Relaxed structures: V2NAs

In V2NAs, every As atom was replaced by P or Sb. Each began in the structure of V2NAs, and the atoms and the lattice relaxed within its symmetry.

V2NAs (P63/mmc), relaxed in LDA (Quantum ESPRESSO):
{"group": "P6_3/mmc", "cell": {"a": 3.015, "c": 11.319}, "sites": [["As", "2c", "1/3", "2/3", 0.25], ["N", "2a", 0, 0, 0], ["V", "4f", "1/3", "2/3", 0.5876]]}

V2NAs (P63/mmc), relaxed in TPSS (VASP):
{"group": "P6_3/mmc", "cell": {"a": 3.069, "c": 11.438}, "sites": [["As", "2c", "1/3", "2/3", 0.25], ["N", "2a", 0, 0, 0], ["V", "4f", "1/3", "2/3", 0.5881]]}

V2NAs (P63/mmc), relaxed in MS-PBEl (VASP):
{"group": "P6_3/mmc", "cell": {"a": 3.068, "c": 11.426}, "sites": [["As", "2c", "1/3", "2/3", 0.25], ["N", "2a", 0, 0, 0], ["V", "4f", "1/3", "2/3", 0.5881]]}

V2NAs (P63/mmc), relaxed in HISS+SOC (our DFT code) (doubtful: it relaxed to a cell whose proportions differ from the given one's by over 8%):
{"group": "P6_3/mmc", "cell": {"a": 3.139, "c": 10.659}, "sites": [["As", "2c", "1/3", "2/3", 0.25], ["N", "2a", 0, 0, 0], ["V", "4f", "1/3", "2/3", 0.5845]]}

V2NAs (P63/mmc), relaxed in optB88-vdW (CP2K):
{"group": "P6_3/mmc", "cell": {"a": 3.105, "c": 11.455}, "sites": [["As", "2c", "1/3", "2/3", 0.25], ["N", "2a", 0, 0, 0], ["V", "4f", "1/3", "2/3", 0.5871]]}

V2NP (P63/mmc), relaxed in PBEsol (our DFT code):
{"group": "P6_3/mmc", "cell": {"a": 2.996, "c": 10.971}, "sites": [["N", "2a", 0, 0, 0], ["P", "2c", "1/3", "2/3", 0.25], ["V", "4f", "1/3", "2/3", 0.5937]]}

V2NP (P63/mmc), relaxed in LDA (Quantum ESPRESSO):
{"group": "P6_3/mmc", "cell": {"a": 2.975, "c": 10.889}, "sites": [["N", "2a", 0, 0, 0], ["P", "2c", "1/3", "2/3", 0.25], ["V", "4f", "1/3", "2/3", 0.5936]]}

V2NP (P63/mmc), relaxed in TPSS (VASP):
{"group": "P6_3/mmc", "cell": {"a": 3.033, "c": 10.975}, "sites": [["N", "2a", 0, 0, 0], ["P", "2c", "1/3", "2/3", 0.25], ["V", "4f", "1/3", "2/3", 0.5943]]}

V2NP (P63/mmc), relaxed in MS-PBEl (VASP):
{"group": "P6_3/mmc", "cell": {"a": 3.041, "c": 10.954}, "sites": [["N", "2a", 0, 0, 0], ["P", "2c", "1/3", "2/3", 0.25], ["V", "4f", "1/3", "2/3", 0.5946]]}

V2NP (P63/mmc), relaxed in HSE06 (our DFT code):
{"group": "P6_3/mmc", "cell": {"a": 3.049, "c": 10.611}, "sites": [["N", "2a", 0, 0, 0], ["P", "2c", "1/3", "2/3", 0.25], ["V", "4f", "1/3", "2/3", 0.5927]]}

V2NP (P63/mmc), relaxed in HISS+SOC (our DFT code):
{"group": "P6_3/mmc", "cell": {"a": 3.08, "c": 10.354}, "sites": [["N", "2a", 0, 0, 0], ["P", "2c", "1/3", "2/3", 0.25], ["V", "4f", "1/3", "2/3", 0.5913]]}

V2NP (P63/mmc), relaxed in optB88-vdW (CP2K):
{"group": "P6_3/mmc", "cell": {"a": 3.066, "c": 10.954}, "sites": [["N", "2a", 0, 0, 0], ["P", "2c", "1/3", "2/3", 0.25], ["V", "4f", "1/3", "2/3", 0.5939]]}

V2NSb (P63/mmc), relaxed in PBEsol (our DFT code):
{"group": "P6_3/mmc", "cell": {"a": 3.129, "c": 12.296}, "sites": [["N", "2a", 0, 0, 0], ["Sb", "2c", "1/3", "2/3", 0.25], ["V", "4f", "1/3", "2/3", 0.574]]}

V2NSb (P63/mmc), relaxed in LDA (Quantum ESPRESSO):
{"group": "P6_3/mmc", "cell": {"a": 3.111, "c": 12.163}, "sites": [["N", "2a", 0, 0, 0], ["Sb", "2c", "1/3", "2/3", 0.25], ["V", "4f", "1/3", "2/3", 0.5742]]}

V2NSb (P63/mmc), relaxed in TPSS (VASP):
{"group": "P6_3/mmc", "cell": {"a": 3.162, "c": 12.327}, "sites": [["N", "2a", 0, 0, 0], ["Sb", "2c", "1/3", "2/3", 0.25], ["V", "4f", "1/3", "2/3", 0.574]]}

V2NSb (P63/mmc), relaxed in MS-PBEl (VASP):
{"group": "P6_3/mmc", "cell": {"a": 3.173, "c": 12.364}, "sites": [["N", "2a", 0, 0, 0], ["Sb", "2c", "1/3", "2/3", 0.25], ["V", "4f", "1/3", "2/3", 0.5721]]}

V2NSb (P63/mmc), relaxed in HSE06 (our DFT code):
{"group": "P6_3/mmc", "cell": {"a": 3.172, "c": 12.274}, "sites": [["N", "2a", 0, 0, 0], ["Sb", "2c", "1/3", "2/3", 0.25], ["V", "4f", "1/3", "2/3", 0.5678]]}

V2NSb (P63/mmc), relaxed in HISS+SOC (our DFT code):
{"group": "P6_3/mmc", "cell": {"a": 3.171, "c": 12.211}, "sites": [["N", "2a", 0, 0, 0], ["Sb", "2c", "1/3", "2/3", 0.25], ["V", "4f", "1/3", "2/3", 0.5668]]}

V2NSb (P63/mmc), relaxed in optB88-vdW (CP2K):
{"group": "P6_3/mmc", "cell": {"a": 3.222, "c": 12.448}, "sites": [["N", "2a", 0, 0, 0], ["Sb", "2c", "1/3", "2/3", 0.25], ["V", "4f", "1/3", "2/3", 0.5698]]}

V2NSb (P63/mmc), held on the lattice of V2NAs, relaxed in r2SCAN (our DFT code):
{"group": "P6_3/mmc", "cell": {"a": 3.079, "c": 11.322}, "sites": [["N", "2a", 0, 0, 0], ["Sb", "2c", "1/3", "2/3", 0.25], ["V", "4f", "1/3", "2/3", 0.5782]]}

V2NSb (P63/mmc), held on the lattice of V2NAs, relaxed in PBEsol (our DFT code):
{"group": "P6_3/mmc", "cell": {"a": 3.034, "c": 11.406}, "sites": [["N", "2a", 0, 0, 0], ["Sb", "2c", "1/3", "2/3", 0.25], ["V", "4f", "1/3", "2/3", 0.5797]]}

V2NSb (P63/mmc), held on the lattice of V2NAs, relaxed in LDA (Quantum ESPRESSO):
{"group": "P6_3/mmc", "cell": {"a": 3.015, "c": 11.318}, "sites": [["N", "2a", 0, 0, 0], ["Sb", "2c", "1/3", "2/3", 0.25], ["V", "4f", "1/3", "2/3", 0.5796]]}

V2NSb (P63/mmc), held on the lattice of V2NAs, relaxed in TPSS (VASP):
{"group": "P6_3/mmc", "cell": {"a": 3.069, "c": 11.439}, "sites": [["N", "2a", 0, 0, 0], ["Sb", "2c", "1/3", "2/3", 0.25], ["V", "4f", "1/3", "2/3", 0.5799]]}

V2NSb (P63/mmc), held on the lattice of V2NAs, relaxed in MS-PBEl (VASP):
{"group": "P6_3/mmc", "cell": {"a": 3.068, "c": 11.426}, "sites": [["N", "2a", 0, 0, 0], ["Sb", "2c", "1/3", "2/3", 0.25], ["V", "4f", "1/3", "2/3", 0.5794]]}

V2NSb (P63/mmc), held on the lattice of V2NAs, relaxed in HSE06 (our DFT code):
{"group": "P6_3/mmc", "cell": {"a": 3.107, "c": 10.944}, "sites": [["N", "2a", 0, 0, 0], ["Sb", "2c", "1/3", "2/3", 0.25], ["V", "4f", "1/3", "2/3", 0.5763]]}

V2NSb (P63/mmc), held on the lattice of V2NAs, relaxed in HISS+SOC (our DFT code) (doubtful: it relaxed to a cell whose proportions differ from the given one's by over 8%):
{"group": "P6_3/mmc", "cell": {"a": 3.139, "c": 10.658}, "sites": [["N", "2a", 0, 0, 0], ["Sb", "2c", "1/3", "2/3", 0.25], ["V", "4f", "1/3", "2/3", 0.5756]]}

V2NSb (P63/mmc), held on the lattice of V2NAs, relaxed in optB88-vdW (CP2K):
{"group": "P6_3/mmc", "cell": {"a": 3.105, "c": 11.454}, "sites": [["N", "2a", 0, 0, 0], ["Sb", "2c", "1/3", "2/3", 0.25], ["V", "4f", "1/3", "2/3", 0.5775]]}
